Relaxed structures: RuPt2NiSi2

Hydrostatic pressure was applied to RuPt2NiSi2. The atoms and the lattice relaxed at each pressure.

RuPt2NiSi2 (R-3m), at 5 GPa, relaxed in LDA:
{"group": "R-3m", "cell": {"a": 3.225, "c": 27.776}, "sites": [["Ni", "3b", 0, 0, 0.5], ["Pt", "6c", 0, 0, 0.4042], ["Ru", "3a", 0, 0, 0], ["Si", "6c", 0, 0, 0.1199]]}

RuPt2NiSi2 (R-3m), at 10 GPa, relaxed in LDA:
{"group": "R-3m", "cell": {"a": 2.743, "c": 34.83}, "sites": [["Ni", "3b", 0, 0, 0.5], ["Pt", "6c", 0, 0, 0.3972], ["Ru", "3a", 0, 0, 0], ["Si", "6c", 0, 0, 0.1177]]}

RuPt2NiSi2 (R-3m), at 20 GPa, relaxed in LDA:
{"group": "R-3m", "cell": {"a": 2.706, "c": 34.644}, "sites": [["Ni", "3b", 0, 0, 0.5], ["Pt", "6c", 0, 0, 0.3971], ["Ru", "3a", 0, 0, 0], ["Si", "6c", 0, 0, 0.1178]]}
